Relaxed structures: NbWS2Se2

The amount of Sb in NbWS2Se2 was varied, by putting it in place of one S atom in cells of 24 and 12 atoms. In each cell the atoms and the lattice relaxed.

NbWS2Se2 (P-6m2), relaxed in r2SCAN+D3(BJ) (VASP):
{"group": "P-6m2", "cell": {"a": 3.315, "c": 12.536}, "sites": [["Nb", "1a", 0, 0, 0], ["S", "2h", "1/3", "2/3", 0.1241], ["Se", "2g", 0, 0, 0.3677], ["W", "1d", "1/3", "2/3", 0.5]]}

Sb substituting for S in NbWS2Se2 (P-6m2), 12.5% Sb, relaxed in r2SCAN+D3(BJ) (VASP):
{"group": "P3m1", "cell": {"a": 6.609, "c": 12.921}, "sites": [["Nb", "1b", "1/3", "2/3", 0.9924], ["Nb", "3d", 0.3265, 0.1632, 0.9888], ["S", "1a", 0, 0, 0.8693], ["S", "3d", 0.0017, 0.5008, 0.1127], ["S", "3d", 0.502, 0.0041, 0.8714], ["Sb", "1a", 0, 0, 0.159], ["Se", "1b", "1/3", "2/3", 0.3755], ["Se", "1b", "1/3", "2/3", 0.6341], ["Se", "3d", 0.3328, 0.1664, 0.6337], ["Se", "3d", 0.3347, 0.1674, 0.3766], ["W", "1a", 0, 0, 0.5045], ["W", "3d", 0.001, 0.5005, 0.5052]]}

Sb substituting for S in NbWS2Se2 (P-6m2), 12.5% Sb, relaxed in PBE+D3(BJ) (GPAW):
{"group": "P3m1", "cell": {"a": 6.541, "c": 12.64}, "sites": [["Nb", "1b", "1/3", "2/3", 0.993], ["Nb", "3d", 0.3288, 0.1644, 0.9887], ["S", "1a", 0, 0, 0.8655], ["S", "3d", 0.0019, 0.501, 0.1177], ["S", "3d", 0.5017, 0.0034, 0.8675], ["Sb", "1a", 0, 0, 0.1643], ["Se", "1b", "1/3", "2/3", 0.3697], ["Se", "1b", "1/3", "2/3", 0.6389], ["Se", "3d", 0.3328, 0.1664, 0.6381], ["Se", "3d", 0.3352, 0.1676, 0.3714], ["W", "1a", 0, 0, 0.5041], ["W", "3d", 0.0017, 0.5008, 0.5049]]}

Sb substituting for S in NbWS2Se2 (P-6m2), 25% Sb, relaxed in r2SCAN+D3(BJ) (VASP):
12
Lattice="3.2922 0 0 -1.6461 2.8512 0 0 0 26.2024" pbc="T T T"
Sb 1.646 0.95 1.825
Se 0 1.901 5.214
W 1.646 0.95 6.882
Se 0 1.901 8.551
S 1.646 0.95 11.614
Nb 0 1.901 13.178
S 1.646 0.95 14.74
Se 0 1.901 17.806
W 1.646 0.95 19.477
Se 0 1.901 21.14
S 1.646 0.95 24.183
Nb 0 1.901 25.707

Sb substituting for S in NbWS2Se2 (P-6m2), 25% Sb, relaxed in PBE+D3(BJ) (GPAW):
12
Lattice="3.2658 0 0 -1.6329 2.8283 0 0 0 25.5432" pbc="T T T"
Sb 1.633 0.943 1.86
Se 0 1.886 5.009
W 1.633 0.943 6.701
Se 0 1.886 8.391
S 1.633 0.943 11.264
Nb 0 1.886 12.84
S 1.633 0.943 14.415
Se 0 1.886 17.286
W 1.633 0.943 18.977
Se 0 1.886 20.663
S 1.633 0.943 23.541
Nb 0 1.886 25.082
